Relaxed structures: Ga4AlP5

The outermost plane of Ga on both faces of a (100) film of Ga4AlP5 was replaced by B or In. The film has 20 atoms in its cell. They relaxed, at the in-plane lattice that an earlier step gave it.

A (100) film of Ga4AlP5, about 9 Å thick ({310} on the underlying cubic axes), relaxed in PBE (VASP):
20
Lattice="5.5047 0 0 0 8.704 0 0 0 20.8325" pbc="T T F"
Ga 4.351 2.182 5.924
P 0.575 8.448 6.728
P 2.245 1.179 7.313
Ga 1.07 6.402 7.851
P 5.398 4.34 7.969
Al 4.168 0.018 8.353
Ga 1.28 2.641 8.983
P 2.9 6.921 9.23
Ga 4.214 5.053 9.928
P 5.451 0.988 10.105
P 2.698 3.364 10.727
Ga 1.461 8.003 10.905
P 0.148 6.135 11.603
Ga 4.032 1.711 11.85
Al 1.416 4.334 12.48
P 2.646 0.012 12.864
Ga 3.822 6.654 12.981
P 4.998 3.173 13.52
P 3.327 4.608 14.105
Ga 1.599 2.17 14.909

A (100) film of Ga4AlP5, about 9 Å thick ({310} on the underlying cubic axes), with B for the outermost Ga, relaxed in PBE (VASP):
20
Lattice="5.5047 0 0 0 8.704 0 0 0 21.9918" pbc="T T F"
P 1.632 1.022 6.836
P 0.33 7.986 7.122
B 2.689 1.129 8.27
Ga 1.377 6.331 8.46
P 0.287 4.276 8.573
Al 4.457 0.122 8.927
Ga 1.695 2.629 9.6
P 3.201 6.966 9.762
Ga 4.595 5.116 10.457
P 0.379 0.921 10.653
P 3.131 3.431 11.339
Ga 1.843 7.94 11.535
P 0.449 6.09 12.23
Ga 4.448 1.723 12.392
Al 1.705 4.23 13.065
P 3.039 0.076 13.419
Ga 4.129 6.725 13.532
B 5.441 3.223 13.722
P 3.083 5.07 14.87
P 4.385 3.33 15.156

A (100) film of Ga4AlP5, about 9 Å thick ({310} on the underlying cubic axes), with In for the outermost Ga, relaxed in PBE (VASP):
20
Lattice="5.5047 0 0 0 8.704 0 0 0 21.9918" pbc="T T F"
In 4.43 2.348 6.293
P 0.568 8.445 7.311
P 2.232 1.182 7.884
Ga 1.069 6.41 8.436
P 5.403 4.349 8.562
Al 4.153 0.027 8.916
Ga 1.274 2.628 9.563
P 2.896 6.928 9.812
Ga 4.195 5.052 10.513
P 5.432 0.988 10.681
P 2.679 3.364 11.311
Ga 1.443 8.004 11.479
P 0.144 6.128 12.179
Ga 4.026 1.724 12.428
Al 1.4 4.325 13.076
P 2.651 0.003 13.43
Ga 3.822 6.646 13.556
P 4.985 3.17 14.107
P 3.32 4.611 14.681
In 1.678 2.004 15.699
